Relaxed structures: SrRh2P2

In SrRh2P2, every P atom was replaced by As or Sb. Each began in the structure of SrRh2P2, and the atoms and the lattice relaxed within its symmetry.

SrRh2P2 (P3221), relaxed in LDA (VASP):
{"group": "P3_221", "cell": {"a": 6.654, "c": 6.953}, "sites": [["P", "6c", 0.1156, 0.7784, 0.0403], ["Rh", "3a", 0, 0.8714, "1/3"], ["Rh", "3b", 0, 0.4789, "5/6"], ["Sr", "3a", 0, 0.401, "1/3"]]}

SrRh2P2 (P3221), relaxed in optB88-vdW (SIESTA):
{"group": "P3_221", "cell": {"a": 6.807, "c": 7.144}, "sites": [["P", "6c", 0.1175, 0.7788, 0.0419], ["Rh", "3a", 0, 0.8716, "1/3"], ["Rh", "3b", 0, 0.4823, "5/6"], ["Sr", "3a", 0, 0.3984, "1/3"]]}

SrRh2As2 (P3221), relaxed in PBEsol (our DFT code):
{"group": "P3_221", "cell": {"a": 6.943, "c": 7.199}, "sites": [["As", "6c", 0.11, 0.7726, 0.0404], ["Rh", "3a", 0, 0.8739, "1/3"], ["Rh", "3b", 0, 0.4715, "5/6"], ["Sr", "3a", 0, 0.4005, "1/3"]]}

SrRh2As2 (P3221), relaxed in HSE12s (our DFT code):
{"group": "P3_221", "cell": {"a": 6.945, "c": 7.218}, "sites": [["As", "6c", 0.1146, 0.7781, 0.0403], ["Rh", "3a", 0, 0.8739, "1/3"], ["Rh", "3b", 0, 0.4772, "5/6"], ["Sr", "3a", 0, 0.4023, "1/3"]]}

SrRh2Sb2 (P3221), unstable to distortion according to a learned potential, relaxed in PBEsol (our DFT code):
{"group": "P3_221", "cell": {"a": 7.408, "c": 7.556}, "sites": [["Rh", "3a", 0, 0.8742, "1/3"], ["Rh", "3b", 0, 0.4671, "5/6"], ["Sb", "6c", 0.1076, 0.7705, 0.0394], ["Sr", "3a", 0, 0.4019, "1/3"]]}

SrRh2Sb2 (P3221), unstable to distortion according to a learned potential, relaxed in LDA (VASP):
{"group": "P3_221", "cell": {"a": 7.351, "c": 7.508}, "sites": [["Rh", "3a", 0, 0.8745, "1/3"], ["Rh", "3b", 0, 0.4658, "5/6"], ["Sb", "6c", 0.1064, 0.769, 0.0396], ["Sr", "3a", 0, 0.4017, "1/3"]]}

SrRh2Sb2 (P3221), unstable to distortion according to a learned potential, relaxed in HSE12s (our DFT code):
{"group": "P3_221", "cell": {"a": 7.414, "c": 7.58}, "sites": [["Rh", "3a", 0, 0.8728, "1/3"], ["Rh", "3b", 0, 0.4737, "5/6"], ["Sb", "6c", 0.1129, 0.7769, 0.039], ["Sr", "3a", 0, 0.4042, "1/3"]]}

SrRh2Sb2 (P3221), unstable to distortion according to a learned potential, relaxed in optB88-vdW (SIESTA):
{"group": "P3_221", "cell": {"a": 7.55, "c": 7.752}, "sites": [["Rh", "3a", 0, 0.8764, "1/3"], ["Rh", "3b", 0, 0.47, "5/6"], ["Sb", "6c", 0.1081, 0.7678, 0.0437], ["Sr", "3a", 0, 0.3949, "1/3"]]}

SrRh2As2 (P3221), held on the lattice of SrRh2P2, relaxed in r2SCAN (our DFT code):
{"group": "P3_221", "cell": {"a": 6.732, "c": 7.057}, "sites": [["As", "6c", 0.1043, 0.7652, 0.0387], ["Rh", "3a", 0, 0.8724, "1/3"], ["Rh", "3b", 0, 0.4647, "5/6"], ["Sr", "3a", 0, 0.4038, "1/3"]]}

SrRh2As2 (P3221), held on the lattice of SrRh2P2, relaxed in PBEsol (our DFT code):
{"group": "P3_221", "cell": {"a": 6.688, "c": 6.986}, "sites": [["As", "6c", 0.0995, 0.7618, 0.0364], ["Rh", "3a", 0, 0.8721, "1/3"], ["Rh", "3b", 0, 0.4586, "5/6"], ["Sr", "3a", 0, 0.4055, "1/3"]]}

SrRh2As2 (P3221), held on the lattice of SrRh2P2, relaxed in HSE12s (our DFT code):
{"group": "P3_221", "cell": {"a": 6.687, "c": 6.999}, "sites": [["As", "6c", 0.1051, 0.7676, 0.0368], ["Rh", "3a", 0, 0.8719, "1/3"], ["Rh", "3b", 0, 0.465, "5/6"], ["Sr", "3a", 0, 0.4064, "1/3"]]}
